Crystal record: Co3AlSnS2 (R-3m)

This crystal was derived from Co3GaSnS2 (R-3m; itself made from Co3InSnS2 by substitution) by replacing Ga by Al.

The geometry is from PBEsol (VASP, 450 eV cutoff) under symmetry constraints. Single-point runs followed with the hybrid HSE06 (VASP) and MS2 (GPAW). Values from the machine-learned potential PET-OMat-S follow a separate relaxation.

Computing times, on virtual CPUs of a shared server
Method | k-points | One run
PBEsol (VASP) | 6×6×6 | not given
MS2 (GPAW) | 6×6×6 | 3 min on 2 CPUs
HSE06 (VASP) | 3×3×3 | not given
PET-OMat-S | n/a | under 1 s on 1 CPU
One run is the wall time to compute the 7-atom cell from scratch, at fixed geometry with those k-points, plus any analysis of its bands, orbitals and charges, which differs between methods.

The HSE06 k-mesh misses a band edge, which was reached by a step of 0.25 eV along the PBEsol bands. The properties listed below are for a state with no moment on Co. The formation energy's elemental references include the S8 molecule.

The crystal is trigonal (R-3m). Its primitive cell in extended XYZ format, in Å:
7
Lattice="2.5803 1.4898 4.2869 -2.5803 1.4898 4.2869 0 -2.9795 4.2869" pbc="T T T"
S 0 0 2.779
S 0 0 10.082
Co -1.29 -0.745 4.287
Co 0 1.49 4.287
Co 1.29 -0.745 4.287
Al 0 0 6.43
Sn 0 0 0

Band gap (eV): PBEsol gives 0.00, HSE06 gives 0.73, MS2 gives 0.20
Formation energy (eV/atom): PBEsol gives −0.502, PET-OMat-S gives −0.409
Volume per atom (Å³): PBEsol gives 14.13, PET-OMat-S gives 14.67
Bulk modulus (GPa): PET-OMat-S gives 113

It has no band gap in PBEsol.

At 0 K, PET-OMat-S finds no imaginary vibration in a supercell of 56 atoms.